Relaxed structures: Ge4S2SeTe

Biaxial strain was applied to Ge4S2SeTe in the (001) plane. Positive strain is tensile. Indices refer to the conventional cell of the ordered crystal (Pm). The atoms and the rest of the lattice relaxed, so that the only stress is the imposed one.

Ge4S2SeTe (Pm), -2% biaxial strain in the (001) plane, relaxed in rev-vdW-DF2 (VASP):
{"group": "Pm", "cell": {"a": 4.201, "b": 3.833, "c": 11.397, "beta": 99.13}, "sites": [["Ge", "1a", 0.711, 0, 0.3492], ["Ge", "1a", 0.8122, 0, 0.8797], ["Ge", "1b", 0.2058, 0.5, 0.1094], ["Ge", "1b", 0.2495, 0.5, 0.6489], ["S", "1a", 0.5914, 0, 0.1327], ["S", "1b", 0.4243, 0.5, 0.8685], ["Se", "1a", 0.8153, 0, 0.6472], ["Te", "1b", 0.1906, 0.5, 0.3644]]}

Ge4S2SeTe (Pm), -1% biaxial strain in the (001) plane, relaxed in rev-vdW-DF2 (VASP):
{"group": "Pm", "cell": {"a": 4.244, "b": 3.872, "c": 11.388, "beta": 99.41}, "sites": [["Ge", "1a", 0.7126, 0, 0.3484], ["Ge", "1a", 0.8123, 0, 0.8809], ["Ge", "1b", 0.2051, 0.5, 0.1088], ["Ge", "1b", 0.2474, 0.5, 0.6501], ["S", "1a", 0.5848, 0, 0.1318], ["S", "1b", 0.4303, 0.5, 0.8687], ["Se", "1a", 0.8208, 0, 0.6492], ["Te", "1b", 0.1867, 0.5, 0.362]]}

Ge4S2SeTe (Pm), +1% biaxial strain in the (001) plane, relaxed in rev-vdW-DF2 (VASP):
{"group": "Pm", "cell": {"a": 4.33, "b": 3.95, "c": 11.386, "beta": 100.24}, "sites": [["Ge", "1a", 0.7197, 0, 0.3462], ["Ge", "1a", 0.8122, 0, 0.8832], ["Ge", "1b", 0.2036, 0.5, 0.1074], ["Ge", "1b", 0.2406, 0.5, 0.6529], ["S", "1a", 0.5725, 0, 0.1302], ["S", "1b", 0.4412, 0.5, 0.869], ["Se", "1a", 0.8286, 0, 0.6535], ["Te", "1b", 0.1817, 0.5, 0.3575]]}

Ge4S2SeTe (Pm), +2% biaxial strain in the (001) plane, relaxed in rev-vdW-DF2 (VASP):
{"group": "Pm", "cell": {"a": 4.373, "b": 3.99, "c": 11.298, "beta": 97.92}, "sites": [["Ge", "1a", 0.681, 0, 0.3452], ["Ge", "1a", 0.8255, 0, 0.8857], ["Ge", "1b", 0.1916, 0.5, 0.1047], ["Ge", "1b", 0.2792, 0.5, 0.6541], ["S", "1a", 0.5511, 0, 0.1296], ["S", "1b", 0.4626, 0.5, 0.8697], ["Se", "1a", 0.8778, 0, 0.6576], ["Te", "1b", 0.1312, 0.5, 0.3536]]}

Ge4S2SeTe (Pm), +2% biaxial strain in the (001) plane, other dimensions held, relaxed in rev-vdW-DF2 (VASP):
{"group": "Pm", "cell": {"a": 4.373, "b": 3.99, "c": 11.396, "beta": 100.0}, "sites": [["Ge", "1a", 0.7137, 0, 0.3447], ["Ge", "1a", 0.8144, 0, 0.8843], ["Ge", "1b", 0.201, 0.5, 0.1064], ["Ge", "1b", 0.2467, 0.5, 0.6546], ["S", "1a", 0.5637, 0, 0.1296], ["S", "1b", 0.4494, 0.5, 0.8692], ["Se", "1a", 0.8426, 0, 0.6564], ["Te", "1b", 0.1685, 0.5, 0.3547]]}
